Relaxed structures: FeSb2

In FeSb2, every Fe atom was replaced by V, Mn or Co. Each began in the structure of FeSb2, and the atoms and the lattice relaxed within its symmetry.

FeSb2 (I4/mcm), spin-polarized, relaxed in r2SCAN (our DFT code):
{"group": "I4/mcm", "cell": {"a": 6.646, "c": 5.581}, "sites": [["Fe", "4a", 0, 0, 0.25], ["Sb", "8h", 0.1577, 0.3423, 0.5]]}

FeSb2 (I4/mcm), spin-polarized, relaxed in BLYP (VASP):
{"group": "I4/mcm", "cell": {"a": 6.803, "c": 5.766}, "sites": [["Fe", "4a", 0, 0, 0.25], ["Sb", "8h", 0.1608, 0.3392, 0.5]]}

FeSb2 (I4/mcm), spin-polarized, relaxed in MS-B86bl (VASP):
{"group": "I4/mcm", "cell": {"a": 6.587, "c": 5.523}, "sites": [["Fe", "4a", 0, 0, 0.25], ["Sb", "8h", 0.1597, 0.3403, 0.5]]}

FeSb2 (I4/mcm), spin-polarized, relaxed in r2SCAN+rVV10 (our DFT code):
{"group": "I4/mcm", "cell": {"a": 6.613, "c": 5.551}, "sites": [["Fe", "4a", 0, 0, 0.25], ["Sb", "8h", 0.1579, 0.3421, 0.5]]}

FeSb2 (I4/mcm), spin-polarized, relaxed in HSE06 (our DFT code):
{"group": "I4/mcm", "cell": {"a": 6.766, "c": 5.544}, "sites": [["Fe", "4a", 0, 0, 0.25], ["Sb", "8h", 0.1532, 0.3468, 0.5]]}

FeSb2 (I4/mcm), spin-polarized, relaxed in HISS (our DFT code):
{"group": "I4/mcm", "cell": {"a": 6.73, "c": 5.697}, "sites": [["Fe", "4a", 0, 0, 0.25], ["Sb", "8h", 0.1514, 0.3486, 0.5]]}

VSb2 (I4/mcm), relaxed in r2SCAN (our DFT code):
{"group": "I4/mcm", "cell": {"a": 6.567, "c": 5.577}, "sites": [["Sb", "8h", 0.1561, 0.3439, 0.5], ["V", "4a", 0, 0, 0.25]]}

VSb2 (I4/mcm), relaxed in MS-B86bl (VASP):
{"group": "I4/mcm", "cell": {"a": 6.562, "c": 5.514}, "sites": [["Sb", "8h", 0.1566, 0.3434, 0.5], ["V", "4a", 0, 0, 0.25]]}

VSb2 (I4/mcm), relaxed in r2SCAN+rVV10 (our DFT code):
{"group": "I4/mcm", "cell": {"a": 6.544, "c": 5.551}, "sites": [["Sb", "8h", 0.1562, 0.3438, 0.5], ["V", "4a", 0, 0, 0.25]]}

VSb2 (I4/mcm), relaxed in HSE06 (our DFT code):
{"group": "I4/mcm", "cell": {"a": 6.521, "c": 5.514}, "sites": [["Sb", "8h", 0.1553, 0.3447, 0.5], ["V", "4a", 0, 0, 0.25]]}

VSb2 (I4/mcm), relaxed in HISS (our DFT code):
{"group": "I4/mcm", "cell": {"a": 6.5, "c": 5.491}, "sites": [["Sb", "8h", 0.1543, 0.3457, 0.5], ["V", "4a", 0, 0, 0.25]]}

VSb2 (I4/mcm), relaxed in LDA (CP2K):
{"group": "I4/mcm", "cell": {"a": 6.488, "c": 5.511}, "sites": [["Sb", "8h", 0.1571, 0.3429, 0.5], ["V", "4a", 0, 0, 0.25]]}

MnSb2 (I4/mcm), spin-polarized, relaxed in PBEsol (our DFT code):
{"group": "I4/mcm", "cell": {"a": 6.546, "c": 5.525}, "sites": [["Mn", "4a", 0, 0, 0.25], ["Sb", "8h", 0.1598, 0.3402, 0.5]]}

MnSb2 (I4/mcm), spin-polarized, relaxed in MS-B86bl (VASP):
{"group": "I4/mcm", "cell": {"a": 6.727, "c": 5.543}, "sites": [["Mn", "4a", 0, 0, 0.25], ["Sb", "8h", 0.1578, 0.3422, 0.5]]}

MnSb2 (I4/mcm), spin-polarized, relaxed in r2SCAN+rVV10 (our DFT code):
{"group": "I4/mcm", "cell": {"a": 6.723, "c": 5.689}, "sites": [["Mn", "4a", 0, 0, 0.25], ["Sb", "8h", 0.1556, 0.3444, 0.5]]}

MnSb2 (I4/mcm), spin-polarized, relaxed in HSE06 (our DFT code):
{"group": "I4/mcm", "cell": {"a": 6.758, "c": 6.032}, "sites": [["Mn", "4a", 0, 0, 0.25], ["Sb", "8h", 0.1509, 0.3491, 0.5]]}

MnSb2 (I4/mcm), spin-polarized, relaxed in HISS (our DFT code):
{"group": "I4/mcm", "cell": {"a": 6.799, "c": 6.062}, "sites": [["Mn", "4a", 0, 0, 0.25], ["Sb", "8h", 0.1479, 0.3521, 0.5]]}

MnSb2 (I4/mcm), spin-polarized, relaxed in LDA (CP2K):
{"group": "I4/mcm", "cell": {"a": 6.581, "c": 5.52}, "sites": [["Mn", "4a", 0, 0, 0.25], ["Sb", "8h", 0.1584, 0.3416, 0.5]]}

CoSb2 (I4/mcm), unstable to distortion according to a learned potential, relaxed in PBEsol (our DFT code):
{"group": "I4/mcm", "cell": {"a": 6.3, "c": 5.653}, "sites": [["Co", "4a", 0, 0, 0.25], ["Sb", "8h", 0.1685, 0.3315, 0.5]]}

CoSb2 (I4/mcm), unstable to distortion according to a learned potential, relaxed in BLYP (VASP):
{"group": "I4/mcm", "cell": {"a": 6.55, "c": 5.951}, "sites": [["Co", "4a", 0, 0, 0.25], ["Sb", "8h", 0.1702, 0.3298, 0.5]]}

CoSb2 (I4/mcm), unstable to distortion according to a learned potential, relaxed in MS-B86bl (VASP):
{"group": "I4/mcm", "cell": {"a": 6.335, "c": 5.638}, "sites": [["Co", "4a", 0, 0, 0.25], ["Sb", "8h", 0.1684, 0.3316, 0.5]]}

CoSb2 (I4/mcm), unstable to distortion according to a learned potential, relaxed in r2SCAN+rVV10 (our DFT code):
{"group": "I4/mcm", "cell": {"a": 6.313, "c": 5.689}, "sites": [["Co", "4a", 0, 0, 0.25], ["Sb", "8h", 0.1687, 0.3313, 0.5]]}

CoSb2 (I4/mcm), unstable to distortion according to a learned potential, relaxed in HSE06 (our DFT code):
{"group": "I4/mcm", "cell": {"a": 6.294, "c": 5.648}, "sites": [["Co", "4a", 0, 0, 0.25], ["Sb", "8h", 0.1696, 0.3304, 0.5]]}

CoSb2 (I4/mcm), unstable to distortion according to a learned potential, relaxed in HISS (our DFT code):
{"group": "I4/mcm", "cell": {"a": 6.259, "c": 5.609}, "sites": [["Co", "4a", 0, 0, 0.25], ["Sb", "8h", 0.17, 0.33, 0.5]]}

CoSb2 (I4/mcm), unstable to distortion according to a learned potential, relaxed in LDA (CP2K):
{"group": "I4/mcm", "cell": {"a": 6.294, "c": 5.645}, "sites": [["Co", "4a", 0, 0, 0.25], ["Sb", "8h", 0.1683, 0.3317, 0.5]]}

VSb2 (I4/mcm), held on the lattice of FeSb2, relaxed in r2SCAN (our DFT code):
{"group": "I4/mcm", "cell": {"a": 6.646, "c": 5.581}, "sites": [["Sb", "8h", 0.156, 0.344, 0.5], ["V", "4a", 0, 0, 0.25]]}

VSb2 (I4/mcm), held on the lattice of FeSb2, relaxed in PBEsol (our DFT code):
{"group": "I4/mcm", "cell": {"a": 6.446, "c": 5.527}, "sites": [["Sb", "8h", 0.1573, 0.3427, 0.5], ["V", "4a", 0, 0, 0.25]]}

VSb2 (I4/mcm), held on the lattice of FeSb2, relaxed in MS-B86bl (VASP):
{"group": "I4/mcm", "cell": {"a": 6.587, "c": 5.523}, "sites": [["Sb", "8h", 0.1566, 0.3434, 0.5], ["V", "4a", 0, 0, 0.25]]}

VSb2 (I4/mcm), held on the lattice of FeSb2, relaxed in r2SCAN+rVV10 (our DFT code):
{"group": "I4/mcm", "cell": {"a": 6.613, "c": 5.55}, "sites": [["Sb", "8h", 0.1561, 0.3439, 0.5], ["V", "4a", 0, 0, 0.25]]}

VSb2 (I4/mcm), held on the lattice of FeSb2, relaxed in HSE06 (our DFT code):
{"group": "I4/mcm", "cell": {"a": 6.75, "c": 5.571}, "sites": [["Sb", "8h", 0.1547, 0.3453, 0.5], ["V", "4a", 0, 0, 0.25]]}

VSb2 (I4/mcm), held on the lattice of FeSb2, relaxed in HISS (our DFT code):
{"group": "I4/mcm", "cell": {"a": 6.731, "c": 5.699}, "sites": [["Sb", "8h", 0.1529, 0.3471, 0.5], ["V", "4a", 0, 0, 0.25]]}

VSb2 (I4/mcm), held on the lattice of FeSb2, relaxed in LDA (CP2K):
{"group": "I4/mcm", "cell": {"a": 6.479, "c": 5.492}, "sites": [["Sb", "8h", 0.157, 0.343, 0.5], ["V", "4a", 0, 0, 0.25]]}
